Relaxed structures: Sr2NbTiO6

In Sr2NbTiO6 at 2 GPa, every Ti atom was replaced by Zr or Sn. Each began in the structure of Sr2NbTiO6, and the atoms and the lattice relaxed at 2 GPa within its symmetry.

Sr2NbZrO6 (P4/mmm), at 2 GPa, relaxed in PBEsol (VASP):
{"group": "P4/mmm", "cell": {"a": 4.059, "c": 8.134}, "sites": [["Nb", "1d", 0.5, 0.5, 0.5], ["O", "2e", 0, 0.5, 0.5], ["O", "2f", 0, 0.5, 0], ["O", "2h", 0.5, 0.5, 0.2552], ["Sr", "2g", 0, 0, 0.2515], ["Zr", "1c", 0.5, 0.5, 0]]}

Sr2NbSnO6 (P4/mmm), at 2 GPa, relaxed in PBEsol (VASP):
{"group": "P4/mmm", "cell": {"a": 4.033, "c": 8.116}, "sites": [["Nb", "1d", 0.5, 0.5, 0.5], ["O", "2e", 0, 0.5, 0.5], ["O", "2f", 0, 0.5, 0], ["O", "2h", 0.5, 0.5, 0.2539], ["Sn", "1c", 0.5, 0.5, 0], ["Sr", "2g", 0, 0, 0.2504]]}
